Relaxed structures: Fe3CoNi8

The amount of Al in Fe3CoNi8 was varied, by putting it in place of one Ni atom (site 2 of 5) in cells of 24 and 12 atoms. In each cell the atoms and the lattice relaxed.

Al substituting for Ni (site 2 of 5) in Fe3CoNi8 (Pmmm), 6.25% Al, spin-polarized, relaxed in PBEsol (VASP):
24
Lattice="-3.5458 0 -3.5012 3.5458 0 -3.5012 0 -10.3356 3.5012" pbc="T T T"
Ni -0.019 -1.706 -5.252
Fe 0 -10.326 -3.501
Fe 0 -6.878 -3.501
Ni 1.773 -5.185 -3.494
Fe 0 -3.481 -3.501
Ni -1.773 -1.716 -3.523
Ni 1.773 -1.716 -3.479
Ni -1.773 -10.316 -1.751
Ni 0.001 -8.611 -1.751
Ni -1.773 -6.88 -1.751
Ni 1.773 -6.897 -1.751
Co 0.017 -5.178 -1.751
Co 3.529 -5.178 -1.751
Ni 1.773 -3.459 -1.751
Al -1.773 -3.428 -1.751
Ni 0.019 -1.706 -1.751
Ni -1.773 -0.001 -1.751
Fe 0 -10.326 0
Ni -1.773 -8.609 -0.001
Ni 1.773 -8.609 0.001
Fe 0 -6.878 0
Ni 1.773 -5.185 -0.007
Fe 0 -3.481 0
Ni -0.001 -8.611 1.751

Al substituting for Ni (site 2 of 5) in Fe3CoNi8 (Pmmm), 12.5% Al, spin-polarized, relaxed in PBEsol (VASP):
12
Lattice="0 0 3.5215 -3.5678 0 0 0 -10.3295 0" pbc="T T T"
Fe 0 -10.306 0
Ni -1.784 -8.604 0
Fe 0 -6.883 0
Ni -1.784 -5.21 0
Fe 0 -3.486 0
Ni -1.784 -1.694 0
Ni -1.784 -10.31 1.761
Ni 0 -8.605 1.761
Ni -1.784 -6.892 1.761
Co 0 -5.202 1.761
Al -1.784 -3.431 1.761
Ni 0 -1.683 1.761
